Crystal record: AlIn2N2P (I-4m2)

AlIn2N2P was built from AlB2N2P (I-4m2; itself made from BN by substitution) by replacing B by In.

Structure relaxed by r2SCAN in the program VASP. Relaxed separately: PBEsol (Quantum ESPRESSO) and the machine-learned potential SevenNet-0.

Computing times, on virtual CPUs of a shared server
Method | k-points | One run
r2SCAN (VASP) | 10×10×10 | not given
r2SCAN (GPAW) | 10×10×10 | 16 min on 8 CPUs
PBEsol (Quantum ESPRESSO) | 10×10×10 | not given
rSCAN (GPAW) | 10×10×10 | 30 min on 4 CPUs
SevenNet-0 | n/a | under 1 s on 1 CPU
One run is the wall time to compute the 6-atom cell from scratch, at fixed geometry with those k-points, plus any analysis of its bands, orbitals and charges, which differs between methods.

The density of states is a broadened average over interpolated bands, and can be 20% or more from the value at the Fermi level itself. The orbitals' densities at the program's own Fermi level add up to more than the r2SCAN density of states. Two such values in three are over 10% too low, and some by half. The formation energy's elemental references include orthorhombic P.

The crystal is tetragonal (I-4m2). Its primitive cell in POSCAR format:
AlIn2N2P
1.0
0 -3.6269 0
-3.6269 0 0
1.8135 -1.8135 -7.4077
In N Al P
2 2 1 1
Direct
0.3626 0.6374 0.2748
0.6374 0.3626 0.7252
0.4465 0.0535 0.107
0.0535 0.4465 0.893
0 0 0
0.75 0.75 0.5

Property | r2SCAN | PBEsol | SevenNet-0
Formation energy (eV/atom) | −0.448 | −0.335 | −0.253
Volume per atom (Å³) | 16.24 | 16.15 | 16.82
Bulk modulus (GPa) | n/a | n/a | 96
Density of states at E_F (states/eV per atom) | 0.02 | 0.04 | n/a

It has no band gap in r2SCAN, and the states at the Fermi level are mainly P p.

At 0 K, SevenNet-0 finds no imaginary vibration in a supercell of 24 atoms.